Ba2NaRuO6 (Fm-3m)

This crystal was derived from Ba2NaOsO6 (Fm-3m) by replacing Os by Ru.

Method
The geometry is from PBE (VASP, 520 eV cutoff) under symmetry constraints. Values from the machine-learned potential SevenNet-0, r2SCAN (our DFT code) and PBEsol (our DFT code) follow a separate relaxation.

Computing times, on virtual CPUs of a shared Intel Xeon (Granite Rapids) server
Method | k-points | One run
PBE (VASP) | 7×7×7 | not given
PBEsol (our DFT code) | 7×7×7 | 33 s on 1 CPU
r2SCAN (our DFT code) | 7×7×7 | 2.6 min on 1 CPU
HSE06 (our DFT code) | 4×4×4 | 80 s on 4 CPUs
SevenNet-0 | n/a | under 1 s on 1 CPU
One run is the wall time to compute the 10-atom cell from scratch, at fixed geometry with those k-points, plus any analysis of its bands, orbitals and charges, which differs between methods.

The density of states is a broadened average over interpolated bands, and can be 20% or more from the value at the Fermi level itself. Bulk Ba2NaRuO6 was computed with parallel spins. At its relaxed geometry under PBE, one antiparallel start ends within 15 meV per magnetic atom, so the true order is left open.

Structure
data_Ba2NaRuO6
_symmetry_space_group_name_H-M 'Fm-3m'
_symmetry_Int_Tables_number 225
_cell_length_a 8.326
_cell_length_b 8.326
_cell_length_c 8.326
_cell_angle_alpha 90
_cell_angle_beta 90
_cell_angle_gamma 90
loop_
_atom_site_label
_atom_site_fract_x
_atom_site_fract_y
_atom_site_fract_z
O1 0 0 0.2275
Na1 0 0 0.5
Ba1 0.25 0.25 0.25
Ru1 0 0 0

Properties
Property | PBE | SevenNet-0 | r2SCAN | PBEsol
Formation energy (eV/atom) | −1.873 | −1.846 | −2.035 | −1.922
Spin moment per atom (μB) | 0.07 | n/a | 0.10 | 0.03
Volume per atom (Å³) | 14.43 | 14.61 | 14.03 | 13.72
Bulk modulus (GPa) | n/a | 77 | n/a | n/a
Density of states at E_F (states/eV per atom) | 0.51 | n/a | 0.42 | 0.49
Shear modulus (GPa) | n/a | 35 | n/a | n/a
Debye temperature from elasticity (K) | n/a | 340 | n/a | n/a

It has no band gap in PBE, and the states at the Fermi level are mainly Ru d and O p.

Stability
At 0 K, PBE in our DFT code finds it unstable, with imaginary vibration at the zone centre (down to 71i cm⁻¹).